Crystal record: Pb3SrTa2S9 (P-3m1)

Pb3SrTa2S9 was built from Ba3SrTa2O9 (P-3m1) by replacing Ba by Pb, then replacing O by S.

How was it computed?
Structure relaxed by HSE06 in the program VASP. Relaxed separately: r2SCAN (VASP).

Computing times, on virtual CPUs of a shared AMD EPYC server
Method | k-points | One run
HSE06 (VASP) | 3×3×2 | 28 min on 16 CPUs
r2SCAN (VASP) | 4×4×3 | 4.1 min on 8 CPUs
MS0 (VASP) | 4×4×3 | 15 min on 2 CPUs
G0W0@r2SCAN (VASP) | 2×2×2 | 55 min on 16 CPUs
evGW@r2SCAN (VASP) | 2×2×1 | 87 min on 16 CPUs
One run is the wall time to compute the 15-atom cell from scratch, at fixed geometry with those k-points, plus any analysis of its bands, orbitals and charges, which differs between methods. Semilocal runs correct the energies, forces and stresses of HSE06 (VASP) for a coarse k-mesh, and a single run's time leaves them out.

A machine-learned potential finds that this structure, once disturbed, distorts and gains at least 146 meV per atom. Spin-orbit coupling is left out of the properties listed below, though the crystal holds Pb. The formation energy's elemental references include the S8 molecule. The HSE06 k-mesh is coarse, which can put its gap about 0.05 eV off.

Where are the atoms?
The crystal is trigonal (P-3m1). Its primitive cell in extended XYZ format, in Å:
15
Lattice="6.87 0 0 -3.435 5.9496 0 0 0 10.0541" pbc="T T T"
S 3.435 0 0
S -1.718 2.975 0
S 1.718 2.975 0
S -1.755 4.979 7.227
S 5.19 0.97 2.827
S 0 1.94 7.227
S 3.435 4.009 2.827
S 1.755 4.979 7.227
S 1.68 0.97 2.827
Sr 0 0 5.027
Pb 0 0 0
Pb 0 3.966 1.979
Pb 3.435 1.983 8.075
Ta 0 3.966 8.229
Ta 3.435 1.983 1.825

What is known of its stability?
At 0 K, the machine-learned potential MACE-MPA-0 finds it unstable, with imaginary vibration at the zone centre (down to 122i cm⁻¹).

What does the calculation predict?
Property | Method and value
Band gap (eV) | HSE06 gives 1.40, r2SCAN gives 0.97
Formation energy (eV/atom) | HSE06 gives −0.819, r2SCAN gives −0.927
Volume per atom (Å³) | HSE06 gives 27.40, r2SCAN gives 27.62
Harmonic-mean electron mass (m_e) | r2SCAN gives 0.329

In HSE06 the gap is nearly direct; the valence edge is mainly S p; the conduction edge is mainly Ta d and Pb p. evGW@r2SCAN tends to overestimate gaps. The self-consistent evGW@r2SCAN in the program VASP gives a band gap of 1.60 eV. PBEsol in the program VASP disagrees on the band gap, giving 0.51 eV.